Crystal record: Cd3HgSb4S8Cl4 (Pm)

This crystal was derived from CdSbS2Cl (Pnma) by replacing 25% of the Cd by Hg in an ordered pattern.

Structure relaxed by PBE in the program VASP. Also run on that structure: the hybrid PBE0@PBE (GPAW). Relaxed separately: the machine-learned potential PET-OMat-S+D3(BJ).

Computing times, on virtual CPUs of a shared server
Method | k-points | One run
PBE (VASP) | 3×6×2 | not given
PBE0@PBE (GPAW) | 1×3×1 | 1.7 min on 4 CPUs
PET-OMat-S+D3(BJ) | n/a | under 1 s on 1 CPU
One run is the wall time to compute the 20-atom cell from scratch, at fixed geometry with those k-points, plus any analysis of its bands, orbitals and charges, which differs between methods.

Spin-orbit coupling is left out of the properties listed below, though the crystal holds Hg. The formation energy's elemental references include the S8 molecule.

The crystal is monoclinic (Pm). Its primitive cell in POSCAR format:
Cd3HgSb4S8Cl4
1.0
9.4247 0 0.0571
0 3.9935 0
0.0765 0 13.1441
S Cl Hg Cd Sb
8 4 1 3 4
Direct
0.2149 0.75 0.167
0.0599 0.75 0.8921
0.4497 0.25 0.3925
0.5665 0.75 0.6003
0.7681 0.25 0.8285
0.9229 0.25 0.093
0.2731 0.25 0.6641
0.7429 0.75 0.3331
0.0864 0.25 0.4068
0.5482 0.25 0.118
0.4335 0.75 0.8853
0.9432 0.75 0.6101
0.9973 0.75 0.2787
0.5103 0.25 0.7664
0.0081 0.25 0.7303
0.4828 0.75 0.2396
0.8122 0.75 0.9638
0.3186 0.75 0.5331
0.1691 0.25 0.0298
0.6925 0.25 0.4675

Property | PBE | PBE0@PBE | PET-OMat-S+D3(BJ)
Band gap (eV) | 1.46 | 2.94 | n/a
Formation energy (eV/atom) | −0.520 | n/a | −0.688
Volume per atom (Å³) | 24.73 | n/a | 23.14
Bulk modulus (GPa) | n/a | n/a | 42

In PBE the gap is indirect.

At 0 K, PET-OMat-S+D3(BJ) finds no imaginary vibration in a supercell of 80 atoms.